Relaxed structures: Ni3Al4

Films of Ni3Al4 with (110) faces were cut to different thicknesses. Each has the bulk's composition, and bare surfaces. The in-plane lattice was held at the bulk's, and all atoms relaxed.

The (110) surface of Ni3Al4 (C2/m), 3.6 Å film, relaxed in PBEsol (Quantum ESPRESSO):
7
Lattice="4.7586 -0.0033 0 -1.7222 5.7013 0 0 0 16.0273" pbc="T T F"
Al 2.838 5.051 6.595
Ni 0.035 3.616 7.168
Al 2.42 2.576 7.745
Ni -0.001 1.289 8.014
Al 2.336 -0.001 8.282
Ni 3 4.66 8.859
Al 0.197 3.225 9.432

The (110) surface of Ni3Al4 (C2/m), 7.2 Å film, relaxed in PBEsol (Quantum ESPRESSO):
14
Lattice="4.7586 -0.0033 0 -1.7222 5.7013 0 0 0 19.6432" pbc="T T F"
Al 2.669 0.285 7.068
Al 2.505 2.86 7.415
Ni 0.056 1.495 7.8
Ni -0.1 3.946 7.957
Ni 2.181 4.818 8.676
Al 1.286 0.152 9.312
Al 1.114 2.733 9.708
Al 3.642 1.131 9.935
Al 3.47 3.712 10.332
Ni 0.853 4.748 10.967
Ni -1.625 5.623 11.686
Ni -0.059 2.373 11.843
Al 2.251 1.004 12.228
Al 2.087 3.579 12.575

The (110) surface of Ni3Al4 (C2/m), 10.8 Å film, relaxed in PBEsol (Quantum ESPRESSO):
21
Lattice="4.7586 -0.0033 0 -1.7222 5.7013 0 0 0 23.2592" pbc="T T F"
Al 2.895 0.441 7.033
Ni 0.748 3.665 7.319
Al 3.194 3.003 7.622
Ni 0.26 1.349 7.808
Ni 2.176 4.812 8.799
Al -0.313 5.242 8.92
Al 1.153 2.728 9.55
Al 3.699 1.128 10.016
Ni 0.822 4.743 10.908
Al 3.17 4.224 11.119
Ni -0.002 2.578 11.63
Al 1.585 0.929 12.14
Ni 3.933 0.41 12.352
Al 1.056 4.026 13.243
Al 3.602 2.425 13.709
Al -1.412 5.616 14.339
Ni 2.579 0.342 14.461
Ni -0.264 3.808 15.451
Al 1.561 2.15 15.637
Ni 4.007 1.489 15.94
Al 1.86 4.712 16.227
